Relaxed structures: CaBaS2

Films of CaBaS2 with (11-20) faces were cut to different thicknesses. Each has the bulk's composition, and bare surfaces. Indices refer to the conventional cell of the ordered crystal (R-3m). The in-plane lattice was held at the bulk's, and all atoms relaxed.

The (11-20) surface of CaBaS2 (R-3m), 4.2 Å film, relaxed in PBEsol (Quantum ESPRESSO):
8
Lattice="7.3647 -0.0014 0 -2.4235 6.9067 0 0 0 15.1131" pbc="T T F"
Ba -1.212 3.453 6.431
S 1.37 1.538 6.598
S 3.571 5.367 6.598
Ca 3.682 -0.001 7.064
Ca 2.471 3.453 8.049
S 4.783 1.914 8.515
S 0.159 4.991 8.515
Ba 0 0 8.682

The (11-20) surface of CaBaS2 (R-3m), 6.3 Å film, relaxed in PBEsol (Quantum ESPRESSO):
12
Lattice="7.3647 -0.0014 0 -2.4235 6.9067 0 0 0 17.2261" pbc="T T F"
Ba -1.212 3.453 6.395
S 1.525 1.687 6.547
S 3.416 5.218 6.547
Ca 3.682 -0.001 6.85
Ba 0 0 8.613
S 4.853 1.822 8.613
Ca 2.471 3.453 8.613
S 0.088 5.083 8.613
Ca 3.682 -0.001 10.376
S 1.525 1.687 10.679
S 3.416 5.218 10.679
Ba -1.212 3.453 10.831

The (11-20) surface of CaBaS2 (R-3m), 8.5 Å film, relaxed in PBEsol (Quantum ESPRESSO):
16
Lattice="7.3647 -0.0014 0 -2.4235 6.9067 0 0 0 19.3392" pbc="T T F"
Ba -1.212 3.453 6.401
S 1.48 1.697 6.528
S 3.461 5.208 6.528
Ca 3.682 -0.001 6.89
Ca 2.471 3.453 8.392
Ba 0 0 8.509
S 4.799 1.792 8.535
S 0.142 5.113 8.535
S 1.354 1.66 10.804
Ba -1.212 3.453 10.83
S 3.587 5.245 10.804
Ca 3.682 -0.001 10.947
Ca 2.471 3.453 12.449
S 4.673 1.755 12.811
S 0.268 5.15 12.811
Ba 0 0 12.938
